Relaxed structures: GeSi13

In GeSi13, one Si atom in 65 (site 7 of 7) was replaced by P, Ga or As. All runs used one cell of 70 atoms, in which the atoms and the lattice relaxed.

As substituting for Si (site 7 of 7) in GeSi13 (Cm), 1 in 65, relaxed in HSE06:
70
Lattice="-7.7163 0 -5.4619 -3.8506 0 10.9131 5.7834 13.4966 -2.7256" pbc="T T T"
Si -5.791 3.887 -5.46
Si -1.936 11.541 -5.453
Si -3.859 3.874 -4.114
Si -3.86 7.7 -4.104
Si -3.863 11.526 -4.102
Si -0.017 11.534 -4.096
Si -7.73 0 -4.023
Si -7.72 1.956 -2.727
Si -3.856 1.998 -2.692
Si -3.858 5.782 -2.728
Si -0.001 5.787 -2.73
Si -3.857 9.615 -2.733
Si 0.003 9.616 -2.732
Si -5.8 1.963 -1.371
Si -1.914 1.964 -1.367
Si -5.788 5.793 -1.376
Si -1.929 5.793 -1.373
Si 1.928 5.798 -1.373
Si -1.929 9.628 -1.377
Si 1.925 9.631 -1.368
Ge -5.785 0 0.005
Ge -1.927 0 0.007
Si -5.78 3.88 -0.006
Si -1.933 3.88 -0.001
Si -5.785 7.71 -0.004
Si -1.927 7.713 -0.004
Si 1.929 7.713 -0.001
Si -1.927 11.545 -0.009
Si 1.932 11.549 0.004
Si -7.712 3.868 1.349
Si -3.848 11.505 1.343
Si -0.006 11.507 1.344
Si -7.717 0 1.408
Si -3.858 0 1.416
Si -3.858 3.866 1.358
Si -0.003 3.867 1.358
Si -3.855 7.699 1.352
Si 0 7.7 1.355
Si -3.852 1.948 2.73
Si -7.71 1.951 2.717
Si -7.71 5.784 2.722
Si -3.854 5.784 2.725
Si 0.001 5.784 2.727
Si -3.859 9.61 2.727
Si 0.007 9.611 2.728
Si -9.631 1.991 4.068
Si -5.789 1.989 4.07
Si -1.93 1.971 4.086
Si -5.783 5.797 4.08
Si -1.927 5.797 4.084
Si -5.786 9.63 4.084
Si -1.926 9.623 4.073
Si 1.934 9.625 4.088
Ge -9.713 0 5.403
Ge -5.708 0 5.41
Ge -1.925 0 5.453
Si -5.777 3.886 5.454
Si -1.924 3.882 5.455
Si -5.783 7.712 5.453
Si -1.925 7.715 5.459
Si -1.923 11.498 5.496
Si 1.935 11.542 5.462
Si -3.85 3.871 6.814
Si -3.855 7.703 6.811
Si 0.003 7.704 6.815
Si 0.019 11.533 6.821
As -7.71 0 6.865
Si -3.837 0 6.891
Si -3.848 1.955 8.188
Si 0 9.617 8.186
